ScFeGa (Amm2)

The starting structure is that of ScFeAl (Amm2), with Al replaced by Ga.

VASP relaxed the atoms and the lattice in PBE, with PBE PAW potentials (Sc_sv, Fe_pv, Ga_d), a 520 eV cutoff, Gaussian smearing of 0.1 eV and 3×6×6 k-points along the computed cell's own vectors. The spins are collinear and spin–orbit coupling is left out, so no moment has an orbital part. An atom's moment is the part within a sphere round it, so the atoms' moments needn't add up to the cell's. In a test, such moments on V to Ni lay typically 0.2 to 0.4 μB from measured ordered moments. In a test, a search of spin orders like the one below ended with antiparallel spins for three in four known antiferromagnets, and with parallel ones for seven in eight ferromagnets.

Computing times, on virtual CPUs of a shared Intel Xeon server
Method | k-points | Work | Runs | Total CPU time
PBE (VASP) | 3×6×6 | 1 cell of 12 atoms, relaxed | 6 | 9 h
A total includes any relaxation, mostly from another method's geometry, and further runs for band edges, spin states, other properties or references, whose cells and meshes can differ.

The PBE formation energy is against the pure elements, each relaxed by the same method, and has no fitted corrections. In a test on known compounds, such values lay typically 0.05 eV per atom from measured enthalpies, and over 0.18 in one case of ten. It doesn't show whether the crystal is stable against other compounds.

The crystal is orthorhombic (Amm2). Its 12-atom cell in JSON:
{"lattice_angstrom": [[8.3609, 0.0, 0.0], [0.0, 2.5779, 4.3828], [0.0, -2.5779, 4.3828]], "species": ["Sc", "Sc", "Sc", "Sc", "Fe", "Fe", "Fe", "Fe", "Ga", "Ga", "Ga", "Ga"], "fractional": [[0.3037, 0.3332, 0.3332], [0.1746, 0.67, 0.67], [0.8254, 0.67, 0.67], [0.6963, 0.3332, 0.3332], [0.5, 0.8349, 0.8349], [0.0, 0.1801, 0.6419], [0.0, 0.6419, 0.1801], [0.0, 0.1714, 0.1714], [0.2362, 0.9921, 0.9921], [0.7638, 0.9921, 0.9921], [0.5, 0.8346, 0.3465], [0.5, 0.3465, 0.8346]]}

Spin moments in μB, in the same order of atoms:
PBE: −0.18 −0.30 −0.30 −0.18 1.76 1.84 1.84 1.91 −0.04 −0.04 −0.02 −0.02

Property | Method and value
Net spin moment of the 12-atom cell | PBE gives 5.71 μB
Formation energy | PBE gives −0.429 eV/atom
Volume | PBE gives 15.74 Å³ per atom

In PBE the state given has parallel spins, and no gap or one of under 0.1 eV. Its spins started with sizes of 3 μB on Fe. The crystal was first relaxed from a start with parallel spins, and two other patterns of signs were then tried at that geometry. The first state is the one given. The nearest other had antiparallel spins that cancel, and lay 5 meV per atom of Fe above it. So small a difference leaves the true order open. The relaxation kept the symmetry of the atoms and their starting spins. Any distortions of under 0.02 Å were then averaged out.